Relaxed structures: TiO2

In TiO2, one Ti atom in 8 was replaced by Ge, Nb or Hf. All runs used one cell of 24 atoms, in which the atoms and the lattice relaxed.

TiO2 (P42/mnm), relaxed in RPBE (VASP):
{"group": "P4_2/mnm", "cell": {"a": 4.69, "c": 2.984}, "sites": [["O", "4f", 0.1942, 0.1942, 0], ["Ti", "2b", 0, 0, 0.5]]}

TiO2 (P42/mnm), relaxed in SCAN (VASP):
{"group": "P4_2/mnm", "cell": {"a": 4.594, "c": 2.959}, "sites": [["O", "4f", 0.1956, 0.1956, 0], ["Ti", "2b", 0, 0, 0.5]]}

Ge substituting for Ti in TiO2 (P42/mnm), 1 in 8, relaxed in PBE (Quantum ESPRESSO):
{"group": "Immm", "cell": {"a": 6.542, "b": 6.544, "c": 11.844}, "sites": [["Ge", "2d", 0, 0.5, 0], ["O", "4e", 0.1963, 0, 0], ["O", "4f", 0.1972, 0, 0.5], ["O", "8l", 0, 0.3054, 0.374], ["O", "8l", 0, 0.3072, 0.1212], ["O", "8m", 0.1946, 0, 0.2497], ["Ti", "2b", 0, 0.5, 0.5], ["Ti", "4i", 0, 0, 0.1241], ["Ti", "4i", 0, 0, 0.3748], ["Ti", "4j", 0, 0.5, 0.2502]]}

Nb substituting for Ti in TiO2 (P42/mnm), 1 in 8, relaxed in PBE (Quantum ESPRESSO):
{"group": "Immm", "cell": {"a": 6.598, "b": 6.628, "c": 11.916}, "sites": [["Nb", "2d", 0, 0.5, 0], ["O", "4e", 0.1947, 0, 0], ["O", "4f", 0.1947, 0, 0.5], ["O", "8l", 0, 0.3029, 0.126], ["O", "8l", 0, 0.3044, 0.3753], ["O", "8m", 0.1953, 0, 0.2505], ["Ti", "2b", 0, 0.5, 0.5], ["Ti", "4i", 0, 0, 0.1243], ["Ti", "4i", 0, 0, 0.3717], ["Ti", "4j", 0, 0.5, 0.2558]]}

Hf substituting for Ti in TiO2 (P42/mnm), 1 in 8, relaxed in PBE (Quantum ESPRESSO):
{"group": "Immm", "cell": {"a": 6.6, "b": 6.626, "c": 12.003}, "sites": [["Hf", "2b", 0, 0.5, 0.5], ["O", "4g", 0, 0.193, 0], ["O", "4h", 0, 0.1878, 0.5], ["O", "8l", 0, 0.1945, 0.2512], ["O", "8m", 0.1942, 0.5, 0.1232], ["O", "8m", 0.2, 0.5, 0.3663], ["Ti", "2d", 0, 0.5, 0], ["Ti", "4i", 0, 0, 0.1262], ["Ti", "4i", 0, 0, 0.3735], ["Ti", "4j", 0, 0.5, 0.2458]]}

Hf substituting for Ti in TiO2 (P42/mnm), 1 in 8, relaxed in RPBE (VASP):
{"group": "Immm", "cell": {"a": 6.659, "b": 6.684, "c": 12.07}, "sites": [["Hf", "2b", 0, 0.5, 0.5], ["O", "4g", 0, 0.1924, 0], ["O", "4h", 0, 0.1884, 0.5], ["O", "8l", 0, 0.1937, 0.2512], ["O", "8m", 0.1935, 0.5, 0.1233], ["O", "8m", 0.1991, 0.5, 0.367], ["Ti", "2d", 0, 0.5, 0], ["Ti", "4i", 0, 0, 0.1261], ["Ti", "4i", 0, 0, 0.3736], ["Ti", "4j", 0, 0.5, 0.2462]]}

Hf substituting for Ti in TiO2 (P42/mnm), 1 in 8, relaxed in SCAN (VASP):
{"group": "Immm", "cell": {"a": 6.527, "b": 6.547, "c": 11.958}, "sites": [["Hf", "2b", 0, 0.5, 0.5], ["O", "4g", 0, 0.194, 0], ["O", "4h", 0, 0.1888, 0.5], ["O", "8l", 0, 0.1955, 0.2508], ["O", "8m", 0.1951, 0.5, 0.1235], ["O", "8m", 0.1998, 0.5, 0.3677], ["Ti", "2d", 0, 0.5, 0], ["Ti", "4i", 0, 0, 0.126], ["Ti", "4i", 0, 0, 0.3736], ["Ti", "4j", 0, 0.5, 0.2466]]}
